Crystal record: AgCu3Co2Sb2 (R3m)

AgCu3Co2Sb2 was derived from AgCu3Ni2Sn2 (R3m; itself made from Cu3Sn by substitution) by replacing Ni by Co, then replacing Sn by Sb.

We optimised the atoms and lattice with plane-wave PBEsol in VASP, keeping the symmetry. For comparison we relaxed it with the machine-learned potential MACE-MPA-0.

Computing times, on virtual CPUs of a shared server
Method | k-points | One run
PBEsol (VASP) | 10×10×10 | 3.6 min on 12 CPUs
MACE-MPA-0 | n/a | under 1 s on 1 CPU
One run is the wall time to compute the 8-atom cell from scratch, at fixed geometry with those k-points, plus any analysis of its bands, orbitals and charges, which differs between methods.

The cell's proportions changed by 26% as it relaxed. A machine-learned potential finds that this structure, once disturbed, distorts and gains at least 17 meV per atom. The density of states is a broadened average over interpolated bands, and can be 20% or more from the value at the Fermi level itself. The spins were started parallel, and another order may lie lower.

The crystal is trigonal (R3m). Its primitive cell in fractional coordinates:
a, b, c = 4.026, 4.026, 8.882 Å; α, β, γ = 103.1°, 90°, 120°
Co 0.2106 0.4212 0.6318
Co 0.3948 0.7896 0.1844
Cu 0.9036 0.8072 0.7108
Cu 0.7465 0.493 0.2395
Cu 0.1146 0.2291 0.3436
Ag 0.6159 0.2318 0.8476
Sb 0.0145 0.029 0.0435
Sb 0.4996 0.9991 0.4987

Property | PBEsol | MACE-MPA-0
Formation energy (eV/atom) | 0.201 | 0.185
Spin moment per atom (μB) | 0.04 | n/a
Volume per atom (Å³) | 15.04 | 16.12
Bulk modulus (GPa) | n/a | 79
Density of states at E_F (states/eV per atom) | 0.74 | n/a

It has no band gap in PBEsol, and the states at the Fermi level are mainly Co d.

At 0 K, MACE-MPA-0 finds a vibration that is very soft or unstable. In PBEsol it is unstable against its elements.